Crystal record: Y2InTaO7 (Ama2)

Y2InTaO7 was modelled from Y3BiO7 (Cmcm) by replacing 33.3% of the Y by In in an ordered pattern, then replacing Bi by Ta.

Structure relaxed by r2SCAN in our DFT code. Also run on that structure: the hybrid HSE06 (our DFT code). Relaxed separately: PBEsol (our DFT code).

Computing times, on virtual CPUs of a shared AMD EPYC server
Method | k-points | One run
r2SCAN (our DFT code) | 4×4×3 | 71 s on 1 CPU
PBEsol (our DFT code) | 4×4×3 | 47 s on 1 CPU
r2SCAN (our DFT code, second run) | 4×4×3 | 45 s on 1 CPU
HLE17 (VASP) | 4×4×3 | not given
HSE06 (our DFT code) | 2×2×2 | 53 s on 1 CPU
DD-r2SCANH+SOC (our DFT code) | 2×2×2 | 2.4 min on 4 CPUs
HSE06+BSE (VASP) | 4×4×3 | not given
One run is the wall time to compute the 22-atom cell from scratch, at fixed geometry with those k-points, plus any analysis of its bands, orbitals and charges, which differs between methods. One run of DD-r2SCANH+SOC (our DFT code) leaves out the run for its permittivity. The time of a method with +BSE in its name includes its semilocal bands and screening, but not the run whose gap it borrows.

A static permittivity above about 25 can be sensitive to the pseudopotential for Ta. Programs then differ by 10 to 40%, and two that agree can share an error.

The crystal is orthorhombic (Ama2). Its primitive cell in extended XYZ format, in Å:
22
Lattice="3.6376 -5.2109 0 3.6376 5.2109 0 0 0 7.4982" pbc="T T T"
O 3.693 -3.741 5.624
O 3.693 3.741 1.875
O 3.597 -0.615 5.624
O 3.597 0.615 1.875
O 3.529 3.828 5.624
O 3.529 -3.828 1.875
O 5.115 -1.3 0.238
O 2.206 1.319 7.273
O 2.206 1.319 3.974
O 5.115 -1.3 3.511
O 5.115 1.3 7.26
O 2.206 -1.319 0.225
O 2.206 -1.319 3.524
O 5.115 1.3 3.987
Y 7.139 0 3.749
Y 7.139 0 0
Y 1.97 2.391 1.875
Y 1.97 -2.391 5.624
In 5.424 -2.569 5.624
In 5.424 2.569 1.875
Ta 3.658 0 3.749
Ta 3.658 0 0

At 0 K, r2SCAN finds no imaginary vibration at the zone centre.

Band gap (eV): r2SCAN gives 3.88, HSE06 gives 4.87, PBEsol gives 3.23
Formation energy (eV/atom): r2SCAN gives −3.219, PBEsol gives −2.992
Volume per atom (Å³): r2SCAN gives 12.92, PBEsol gives 12.78
Mean static permittivity: r2SCAN gives 35.9, PBEsol gives 40.1

In r2SCAN the gap is indirect; the valence edge is mainly O p. Excitons were added by the Bethe-Salpeter equation (HSE06+BSE, in VASP), on r2SCAN bands moved rigidly to the gap of HSE06. In tests, such excitons' binding energies lay 10 to 90% above those of published calculations. The ions are held still. In a polar crystal their screening weakens the real binding, at times severalfold if it is well under 1 eV. The equation's k-mesh and limited bands can put its refractive index 5% off, or 10% near the absorption edge. HSE06's gap is often 1 to 3 eV too narrow in a wide-gap crystal, and about 1 eV in a thin film, which puts the excitons too low by as much, and an index up to 15% too high. In HSE06+BSE, the lowest direct exciton's binding energy is 0.61 eV and the mean refractive index at 589 nm is 2.12. The binding energy counts from the smallest direct gap, and that exciton is dark or weak.